Relaxed structures: Nb2C

In Nb2C, one Nb atom in 18 was replaced by Ti, V or Ta. All runs used one cell of 27 atoms, in which the atoms and the lattice relaxed.

Ti substituting for Nb in Nb2C (P-3m1), 1 in 18, relaxed in PBE (VASP):
{"group": "R3m", "cell": {"a": 9.389, "c": 14.943}, "sites": [["C", "9b", 0.1108, 0.5554, 0.556], ["C", "9b", 0.1109, 0.2219, 0.5558], ["C", "9b", 0.111, 0.5555, 0.889], ["Nb", "3a", 0, 0, 0.3052], ["Nb", "3a", 0, 0, 0.9727], ["Nb", "9b", 0.2215, 0.1107, 0.4724], ["Nb", "9b", 0.222, 0.111, 0.8053], ["Nb", "9b", 0.2221, 0.4442, 0.8057], ["Nb", "18c", 0.0003, 0.3321, 0.6388], ["Ti", "3a", 0, 0, 0.6368]]}

V substituting for Nb in Nb2C (P-3m1), 1 in 18, relaxed in PBE (VASP):
{"group": "R3m", "cell": {"a": 9.366, "c": 14.907}, "sites": [["C", "9b", 0.1092, 0.2185, 0.8899], ["C", "9b", 0.1104, 0.5552, 0.2227], ["C", "9b", 0.1105, 0.5553, 0.8892], ["Nb", "3a", 0, 0, 0.3059], ["Nb", "3a", 0, 0, 0.6395], ["Nb", "9b", 0.2212, 0.1106, 0.1377], ["Nb", "9b", 0.2218, 0.1109, 0.4729], ["Nb", "9b", 0.222, 0.111, 0.8056], ["Nb", "18c", 0.0008, 0.3316, 0.9726], ["V", "3a", 0, 0, 0.9652]]}

Ta substituting for Nb in Nb2C (P-3m1), 1 in 18, relaxed in PBE (VASP):
{"group": "R3m", "cell": {"a": 9.401, "c": 14.957}, "sites": [["C", "9b", 0.1107, 0.2215, 0.5558], ["C", "9b", 0.111, 0.2221, 0.8888], ["C", "9b", 0.1111, 0.2222, 0.2222], ["Nb", "3a", 0, 0, 0.3055], ["Nb", "3a", 0, 0, 0.9722], ["Nb", "9b", 0.2222, 0.4444, 0.4722], ["Nb", "9b", 0.2222, 0.4444, 0.1388], ["Nb", "9b", 0.2222, 0.1111, 0.1389], ["Nb", "18c", 0.0001, 0.3334, 0.3055], ["Ta", "3a", 0, 0, 0.6394]]}
